Computed properties of Ti5Ru6 (Immm)

This crystal was built from V5Ru6 (Immm) by replacing V by Ti.

How was it computed?
The geometry is from r2SCAN (VASP, 500 eV cutoff) under symmetry constraints. Single-point runs followed with SG4 (VASP). Values from PBEsol (Quantum ESPRESSO) and the machine-learned potential SevenNet-0 follow a separate relaxation.

Computing times, on virtual CPUs of a shared Intel Xeon server
Method | k-points | One run
r2SCAN (VASP) | 8×8×8 | not given
PBEsol (Quantum ESPRESSO) | 8×8×8 | 4.1 min on 16 CPUs
SG4 (VASP) | 8×8×8 | not given
SevenNet-0 | n/a | under 1 s on 1 CPU
One run is the wall time to compute the 11-atom cell from scratch, at fixed geometry with those k-points, plus any analysis of its bands, orbitals and charges, which differs between methods.

SG4 is a GGA for solids, built on the semiclassical atom's expansion to fourth order. The density of states is a broadened average over interpolated bands, and can be 20% or more from the value at the Fermi level itself.

Where are the atoms?
The crystal is orthorhombic (Immm). Its primitive cell in POSCAR format:
Ti5Ru6
1.0
-4.2848 0 0
0 6.0755 0
2.1424 -3.0378 -6.3798
Ti Ru
5 6
Direct
0 0 0
0.6612 0.6612 0.3224
0.3388 0.3388 0.6776
0.3333 0.8333 0.6665
0.6667 0.1667 0.3335
0.5 0.7495 0
0.5 0.2505 0
0.8334 0.0848 0.6667
0.1666 0.9152 0.3333
0.8334 0.5819 0.6667
0.1666 0.4181 0.3333

What is known of its stability?
At 0 K, SevenNet-0 finds no imaginary vibration in a supercell of 44 atoms.

What does the calculation predict?
Method | Formation energy (eV/atom) | Volume per atom (Å³) | Bulk modulus (GPa) | Density of states within 0.4 eV of E_F (states/eV per atom)
r2SCAN | −0.507 | 15.10 | n/a | 0.66
PBEsol | −0.416 | 14.72 | n/a | 0.70
SevenNet-0 | −0.566 | 15.55 | 191 | n/a
SG4 | n/a | n/a | n/a | 0.73

It has no band gap in r2SCAN, and the states at the Fermi level are mainly Ru d and Ti d.